Computed properties of Y2PTe2Se (P-3m1)

Y2PTe2Se was derived from Bi2SbTe2S (P-3m1; itself made from BiTe by substitution) by replacing Bi by Y, then replacing Sb by P, then replacing S by Se.

How was it computed?
We optimised the atoms and lattice with plane-wave PBE in VASP, keeping the symmetry. For comparison we relaxed it with the machine-learned potential MACE-MPA-0.

Computing times, on virtual CPUs of a shared server
Method | k-points | One run
PBE (VASP) | 12×12×4 | 3.8 min on 1 CPU
r2SCAN (VASP) | 12×12×4 | 3.5 min on 8 CPUs
MACE-MPA-0 | n/a | under 1 s on 1 CPU
One run is the wall time to compute the 6-atom cell from scratch, at fixed geometry with those k-points, plus any analysis of its bands, orbitals and charges, which differs between methods.

A machine-learned potential finds that this structure, once disturbed, distorts and gains at least 225 meV per atom. The density of states is a broadened average over interpolated bands, and can be 20% or more from the value at the Fermi level itself. The formation energy's elemental references include orthorhombic P.

Where are the atoms?
The crystal is trigonal, P-3m1 (No. 164), with a = 3.996 Å, c = 11.230 Å. Its sites are Se 1a (0, 0, 0); P 1b (0, 0, 1/2); Te 2d (1/3, 2/3, 0.3411); Y 2d (2/3, 1/3, 0.1469).

What is known of its stability?
At 0 K, MACE-MPA-0 finds no imaginary vibration in a supercell of 24 atoms.

What does the calculation predict?
Property | Method and value
Formation energy (eV/atom) | PBE gives −0.753, MACE-MPA-0 gives −0.840
Volume per atom (Å³) | PBE gives 25.89, MACE-MPA-0 gives 25.76
Bulk modulus (GPa) | MACE-MPA-0 gives 64
Density of states at E_F (states/eV per atom) | PBE gives 1.18

It has no band gap in PBE, and the states at the Fermi level are mainly Y d and P p.